Relaxed structures: HfZrN2

Biaxial strain was applied to HfZrN2 in the (001) plane. Positive strain is tensile. The atoms and the rest of the lattice relaxed, so that the only stress is the imposed one.

HfZrN2 (P4/mmm), +1% biaxial strain in the (001) plane, relaxed in PBEsol:
{"group": "P4/mmm", "cell": {"a": 3.232, "c": 4.516}, "sites": [["Hf", "1d", 0.5, 0.5, 0.5], ["N", "1b", 0, 0, 0.5], ["N", "1c", 0.5, 0.5, 0], ["Zr", "1a", 0, 0, 0]]}

HfZrN2 (P4/mmm), +2% biaxial strain in the (001) plane, relaxed in PBEsol:
{"group": "P4/mmm", "cell": {"a": 3.264, "c": 4.5}, "sites": [["Hf", "1d", 0.5, 0.5, 0.5], ["N", "1b", 0, 0, 0.5], ["N", "1c", 0.5, 0.5, 0], ["Zr", "1a", 0, 0, 0]]}

HfZrN2 (P4/mmm), +3% biaxial strain in the (001) plane, relaxed in PBEsol:
{"group": "P4/mmm", "cell": {"a": 3.296, "c": 4.484}, "sites": [["Hf", "1d", 0.5, 0.5, 0.5], ["N", "1b", 0, 0, 0.5], ["N", "1c", 0.5, 0.5, 0], ["Zr", "1a", 0, 0, 0]]}

HfZrN2 (P4/mmm), +3% biaxial strain in the (001) plane, other dimensions held, relaxed in PBEsol:
{"group": "P4/mmm", "cell": {"a": 3.296, "c": 4.53}, "sites": [["Hf", "1d", 0.5, 0.5, 0.5], ["N", "1b", 0, 0, 0.5], ["N", "1c", 0.5, 0.5, 0], ["Zr", "1a", 0, 0, 0]]}
